FePd6Si (P4/mmm)

The starting structure is that of Ni3Fe (Pm-3m), with half of the Fe replaced by Si and Ni replaced by Pd in one ordered arrangement.

We optimised the atoms and lattice with plane-wave LDA in VASP, keeping the symmetry. We then ran r2SCAN (VASP) and all-electron PBE (FLEUR) on the result. For comparison we relaxed it with the machine-learned potential PET-OMat-S.

Computing times, on virtual CPUs of a shared server
Method | k-points | One run
LDA (VASP) | 6×6×6 | not given
PBE (FLEUR) | 6×6×6 | 11 min on 6 CPUs
r2SCAN (VASP) | 6×6×6 | not given
PET-OMat-S | n/a | under 1 s on 1 CPU
One run is the wall time to compute the 16-atom cell from scratch, at fixed geometry with those k-points, plus any analysis of its bands, orbitals and charges, which differs between methods.

A machine-learned potential finds that this structure, once disturbed, distorts and gains at least 35 meV per atom. The density of states is a broadened average over interpolated bands, and can be 20% or more from the value at the Fermi level itself. Bulk FePd6Si was computed with one antiparallel order, which can lower its symmetry. At its relaxed geometry under LDA, the parallel order ends about 35 meV per magnetic atom higher, and no other order was tried.

Formation energy (eV/atom): LDA gives −0.237, PET-OMat-S gives −0.250
Volume per atom (Å³): LDA gives 13.63, PET-OMat-S gives 14.61
Density of states within 0.4 eV of E_F (states/eV per atom): LDA gives 0.80, r2SCAN gives 0.61, PBE gives 0.73

It has no band gap in LDA, and the states at the Fermi level are mainly Pd d and Fe d. In Quantum ESPRESSO, LDA gives a formation energy of −0.091 eV/atom and a density of states within 0.4 eV of E_F of 1.45 states/eV per atom.

At 0 K, PET-OMat-S finds it unstable, with imaginary vibration at the zone centre (down to 58i cm⁻¹).

Tetragonal, P4/mmm (No. 123), with a = 3.819 Å, c = 7.475 Å
Si 1b (0, 0, 1/2)
Fe 1a (0, 0, 0)
Pd 1c (1/2, 1/2, 0), 4i (0, 1/2, 0.252), 1d (1/2, 1/2, 1/2)